Crystal record: BaMgZnSe3 (Cmcm)

This crystal was derived from BaCaZnSe3 (Cmcm) by replacing Ca by Mg.

Structure relaxed by r2SCAN in our DFT code. Also run on that structure: the hybrid HSE06 (VASP). Relaxed separately: PBEsol (our DFT code) and the machine-learned potential PET-OMat-S.

Computing times, on virtual CPUs of a shared AMD EPYC server
Method | k-points | One run
r2SCAN (our DFT code) | 6×6×2 | 74 s on 1 CPU
PBEsol (our DFT code) | 6×6×2 | 45 s on 1 CPU
MVS (VASP) | 6×6×2 | not given
GLLB-SC (GPAW) | 6×6×2 | not given
HSE06 (VASP) | 3×3×1 | not given
PET-OMat-S | n/a | under 1 s on 1 CPU
One run is the wall time to compute the 12-atom cell from scratch, at fixed geometry with those k-points, plus any analysis of its bands, orbitals and charges, which differs between methods.

The crystal is orthorhombic (Cmcm). Its primitive cell in POSCAR format:
BaMgZnSe3
1.0
2.068 -7.0337 0
2.068 7.0337 0
0 0 10.4195
Mg Zn Se Ba
2 2 6 2
Direct
0 0 0
0 0 0.5
0.4673 0.5327 0.25
0.5327 0.4673 0.75
0.0673 0.9327 0.25
0.9327 0.0673 0.75
0.6284 0.3716 0.557
0.3716 0.6284 0.443
0.3716 0.6284 0.057
0.6284 0.3716 0.943
0.7508 0.2492 0.25
0.2492 0.7508 0.75

Mg has 6 Se at 2.77 to 2.81 Å.

Property | r2SCAN | HSE06 | PBEsol | PET-OMat-S
Band gap (eV) | 2.33 | 2.80 | 1.78 | n/a
Formation energy (eV/atom) | −1.544 | n/a | −1.326 | −1.305
Volume per atom (Å³) | 25.26 | n/a | 24.33 | 25.93
Mean static permittivity | 14.5 | n/a | 15.0 | n/a
Bulk modulus (GPa) | n/a | n/a | 43 | 37
Harmonic-mean electron mass (m_e) | 0.393 | n/a | 0.367 | n/a
Harmonic-mean hole mass (m_e) | 0.51 | n/a | 0.43 | n/a
Mean electronic permittivity | 5.75 | n/a | 6.71 | n/a
Shear modulus (GPa) | n/a | n/a | 22 | 16

In r2SCAN the gap is indirect; the valence edge is mainly Se p.

At 0 K, r2SCAN finds no imaginary vibration at the zone centre.